Relaxed structures: W3GeSi5

One point defect at a time was put into W3GeSi5: Si vacancy (site 3 of 5); W vacancy (next to 10 Si); O interstitial. The perfect cell has 27 atoms. Its lattice was held, and the atoms relaxed.

A neutral Si vacancy (site 3 of 5) in W3GeSi5 (Cm), 27-atom cell, relaxed in PBE (VASP):
26
Lattice="4.2867 -4.8718 0.0087 -4.2867 -4.8718 -0.0087 3.7144 0 -9.0191" pbc="T T T"
W 3.717 -6.498 -8.973
W -0.564 -4.872 -8.985
W 3.717 -3.246 -8.973
Si 1.877 -8.106 -8.014
Si 1.877 -1.638 -8.014
Si 1.866 -4.872 -7.945
Si 4.323 -4.872 -6.99
Si 0.033 -6.441 -6.93
Si 0.033 -3.303 -6.93
W 2.51 -6.526 -6.045
W 6.704 -4.872 -6.044
W 2.51 -3.218 -6.045
Si 0.647 -8.073 -4.999
Si 0.647 -1.671 -4.999
Si -1.141 -6.417 -4.134
Si 2.936 -4.872 -4.115
Si -1.141 -3.327 -4.134
W 1.264 -6.547 -2.984
W 5.514 -4.872 -3.021
W 1.264 -3.197 -2.984
Ge -0.579 -4.872 -2.068
Ge 3.666 -6.489 -2.026
Ge 3.666 -3.255 -2.026
Si 1.815 -8.121 -0.971
Si 1.804 -4.872 -0.966
Si 1.815 -1.623 -0.971

A neutral W vacancy (next to 10 Si) in W3GeSi5 (Cm), 27-atom cell, relaxed in PBE (VASP):
26
Lattice="4.2867 -4.8718 0.0087 -4.2867 -4.8718 -0.0087 3.7144 0 -9.0191" pbc="T T T"
W 3.738 -6.49 -8.965
W -0.573 -4.872 -9.003
W 3.738 -3.254 -8.965
Si 1.893 -4.872 -8.018
Si 1.887 -8.152 -7.937
Si 1.887 -1.592 -7.937
Si 4.26 -8.16 -6.995
Si 4.334 -4.872 -7.009
Si 4.26 -1.584 -6.995
W 2.476 -6.477 -6.016
W 2.476 -3.267 -6.016
Si 0.695 -8.157 -5.027
Si 0.636 -4.872 -5.005
Si 0.695 -1.587 -5.027
Si 3.065 -8.172 -4.139
Si 3.065 -1.571 -4.139
Si 3.06 -4.872 -4.037
W 1.238 -6.49 -3.046
W -3.029 -4.872 -3.031
W 1.238 -3.254 -3.046
Ge -0.606 -8.088 -2.037
Ge -0.598 -4.872 -2.007
Ge -0.606 -1.656 -2.037
Si 1.808 -4.872 -0.967
Si 1.815 -8.086 -0.943
Si 1.815 -1.658 -0.943

A neutral O interstitial in W3GeSi5 (Cm), 27-atom cell, relaxed in PBE (VASP):
28
Lattice="4.2867 -4.8718 0.0087 -4.2867 -4.8718 -0.0087 3.7144 0 -9.0191" pbc="T T T"
W 3.701 -6.554 -8.903
W 3.695 -3.3 -8.928
W 3.695 -0.064 -8.928
Si 1.871 -4.95 -7.992
Si 6.158 -3.285 -7.983
Si 1.886 -1.682 -7.985
Si 4.329 -4.896 -7.022
Si 0.042 -3.34 -7.031
Si 4.341 -1.682 -6.993
W -1.772 -4.886 -6.073
W 2.515 -3.35 -6.065
W 2.532 -6.554 -5.937
Si 0.706 -1.682 -5.264
Si 0.67 -4.853 -4.996
Si 4.957 -3.382 -4.987
Si -1.035 -6.554 -4.289
Si 3.07 -4.907 -3.997
Si -1.216 -3.329 -4.005
O 1.553 -1.682 -3.7
W 1.149 -6.554 -3.033
W 1.15 -9.58 -2.84
W 1.15 -3.528 -2.84
Ge -0.647 -1.682 -1.987
Ge -0.711 -4.984 -1.941
Ge 3.575 -3.251 -1.933
Si 1.78 -8.136 -0.898
Si 1.78 -4.972 -0.898
Si 1.752 -1.682 -0.884
